Computed properties of TaWMoC2 (R3m)

TaWMoC2 was derived from TaVMoC2 (R3m; itself made from Ta2VC2 by substitution) by replacing V by W.

Method
The geometry is from PBEsol (420 eV cutoff) under symmetry constraints. Values from the machine-learned potential PET-OMat-S follow a separate relaxation.

Computing times, on virtual CPUs of a shared Intel Xeon (Granite Rapids) server
Method | k-points | One run
PBEsol | 15×15×15 | 3 min on 1 CPU
r2SCAN | 15×15×15 | 2.2 min on 1 CPU
PET-OMat-S | n/a | under 1 s on 1 CPU
One run is the wall time to compute the 5-atom cell from scratch, at fixed geometry with those k-points, plus any analysis of its bands, orbitals and charges, which differs between methods.

The formation energy's elemental references include diamond-cubic C. The plasma energy is the unscreened one, from the bands' slopes on the Fermi surface, which was sampled on a fine grid of its own, and not on the k-mesh. It is not the plasmon's energy, which is shifted by transitions between bands. Among metals that have been measured, Drude fits to optical data mostly come within 10% of such values for simple and noble metals. They are up to about 40% lower for transition metals and their compounds, and lower still for strongly correlated ones. The mean over directions is a root mean square. Spin-orbit coupling can matter with Ta and W: in tests on metals with 5d elements, it lowered the plasma energy by 5% typically and 17% at most. The product ρλ of resistivity and mean free path follows from the Fermi surface alone, which was sampled on a fine grid of its own, and not on the k-mesh. It assumes one mean free path λ for all electrons, and gives neither ρ nor λ by itself. The smaller it is, the less resistivity a thin film's or wire's surfaces add. As a guide to real films it is rough: among metals that have been measured, fits to resistivity against thickness match it for some, and are larger for most, at times tenfold. The mean over directions is a harmonic one. Spin-orbit coupling can matter with Ta and W: in tests on W and Pt, it raised ρλ by 10 to 25%.

Structure
The crystal is trigonal (R3m). Its primitive cell in fractional coordinates:
a, b, c = 3.056, 3.056, 7.523 Å; α, β, γ = 101.72°, 90°, 120°
C 0.3928 0.7857 0.1785
C 0.6093 0.2185 0.8278
W 0.9997 0.9995 0.9992
Mo 0.7783 0.5566 0.3349
Ta 0.2199 0.4397 0.6596

Stability
At 0 K, r2SCAN in a DFT program finds no imaginary vibration at the zone centre.

Properties
Formation energy (eV/atom): PBEsol gives −0.166, PET-OMat-S gives −0.159
Volume per atom (Å³): PBEsol gives 11.83, PET-OMat-S gives 12.15
Drude plasma energy (mean over directions), in eV: PBEsol gives 4.61
Resistivity times mean free path, ρλ (mean over directions), in 10⁻¹⁶ Ω m²: PBEsol gives 11.02

It has no band gap in PBEsol, and the states at the Fermi level are mainly Mo d, W d and Ta d.